Relaxed structures: Ni2GeSi

A uniaxial stress strained Ni2GeSi along [010]. Positive strain is tensile. Indices refer to the conventional cell of the ordered crystal (Pmc21). The atoms and the rest of the lattice relaxed, so that the only stress is the imposed one.

Ni2GeSi (Pmc21), -0.5% uniaxial strain along [010], relaxed in PBEsol (VASP):
{"group": "Pmc2_1", "cell": {"a": 3.399, "b": 5.612, "c": 5.222}, "sites": [["Ge", "2b", 0.5, 0.1627, 0.818], ["Ni", "2a", 0, 0.066, 0.5059], ["Ni", "2b", 0.5, 0.4403, 0.4899], ["Si", "2a", 0, 0.3394, 0.1862]]}

Ni2GeSi (Pmc21), -0.5% uniaxial strain along [010], relaxed in PBE (CP2K):
{"group": "Pmc2_1", "cell": {"a": 3.433, "b": 5.729, "c": 5.295}, "sites": [["Ge", "2b", 0.5, 0.1648, 0.8171], ["Ni", "2a", 0, 0.0649, 0.5037], ["Ni", "2b", 0.5, 0.4423, 0.491], ["Si", "2a", 0, 0.3382, 0.1882]]}

Ni2GeSi (Pmc21), -1% uniaxial strain along [010], relaxed in PBEsol (VASP):
{"group": "Pmc2_1", "cell": {"a": 3.412, "b": 5.584, "c": 5.221}, "sites": [["Ge", "2b", 0.5, 0.1615, 0.8183], ["Ni", "2a", 0, 0.0665, 0.5063], ["Ni", "2b", 0.5, 0.4399, 0.4896], ["Si", "2a", 0, 0.3405, 0.1859]]}

Ni2GeSi (Pmc21), -1% uniaxial strain along [010], relaxed in PBE (CP2K):
{"group": "Pmc2_1", "cell": {"a": 3.444, "b": 5.7, "c": 5.296}, "sites": [["Ge", "2b", 0.5, 0.1638, 0.8173], ["Ni", "2a", 0, 0.0653, 0.5041], ["Ni", "2b", 0.5, 0.442, 0.4907], ["Si", "2a", 0, 0.339, 0.1878]]}

Ni2GeSi (Pmc21), -1.5% uniaxial strain along [010], relaxed in PBEsol (VASP):
{"group": "Pmc2_1", "cell": {"a": 3.423, "b": 5.556, "c": 5.22}, "sites": [["Ge", "2b", 0.5, 0.1604, 0.8185], ["Ni", "2a", 0, 0.0669, 0.5066], ["Ni", "2b", 0.5, 0.4396, 0.4894], ["Si", "2a", 0, 0.3416, 0.1855]]}

Ni2GeSi (Pmc21), -1.5% uniaxial strain along [010], relaxed in r2SCAN (VASP):
{"group": "Pmc2_1", "cell": {"a": 3.412, "b": 5.619, "c": 5.233}, "sites": [["Ge", "2b", 0.5, 0.1637, 0.8171], ["Ni", "2a", 0, 0.0641, 0.5043], ["Ni", "2b", 0.5, 0.442, 0.4917], ["Si", "2a", 0, 0.3382, 0.1869]]}

Ni2GeSi (Pmc21), -1.5% uniaxial strain along [010], relaxed in PBE (CP2K):
{"group": "Pmc2_1", "cell": {"a": 3.455, "b": 5.671, "c": 5.296}, "sites": [["Ge", "2b", 0.5, 0.1627, 0.8173], ["Ni", "2a", 0, 0.0655, 0.5045], ["Ni", "2b", 0.5, 0.442, 0.4905], ["Si", "2a", 0, 0.3399, 0.1876]]}

Ni2GeSi (Pmc21), -1.5% uniaxial strain along [010], other dimensions held, relaxed in PBEsol (VASP):
{"group": "Pmc2_1", "cell": {"a": 3.387, "b": 5.556, "c": 5.224}, "sites": [["Ge", "2b", 0.5, 0.1618, 0.8188], ["Ni", "2a", 0, 0.0673, 0.5067], ["Ni", "2b", 0.5, 0.4392, 0.4893], ["Si", "2a", 0, 0.3401, 0.1852]]}

Ni2GeSi (Pmc21), -1.5% uniaxial strain along [010], other dimensions held, relaxed in PBE (CP2K):
{"group": "Pmc2_1", "cell": {"a": 3.423, "b": 5.671, "c": 5.294}, "sites": [["Ge", "2b", 0.5, 0.164, 0.8177], ["Ni", "2a", 0, 0.0657, 0.5047], ["Ni", "2b", 0.5, 0.4414, 0.4904], ["Si", "2a", 0, 0.3387, 0.1872]]}
